Relaxed structures: Sc2PbZrO6

In Sc2PbZrO6, every Zr atom was replaced by Ti, Sn or Hf. Each began in the structure of Sc2PbZrO6, and the atoms and the lattice relaxed within its symmetry.

Sc2PbTiO6 (Pmn21), held on the lattice of Sc2PbZrO6, relaxed in PBE (VASP):
{"group": "Pmn2_1", "cell": {"a": 7.985, "b": 5.829, "c": 5.515}, "sites": [["O", "2a", 0, 0.2354, 0.216], ["O", "2a", 0, 0.6728, 0.4054], ["O", "4b", 0.1703, 0.4977, 0.7567], ["O", "4b", 0.1715, 0.0768, 0.6609], ["Pb", "2a", 0, 0.7725, 0.9905], ["Sc", "4b", 0.2442, 0.7499, 0.5016], ["Ti", "2a", 0, 0.299, 0.5497]]}
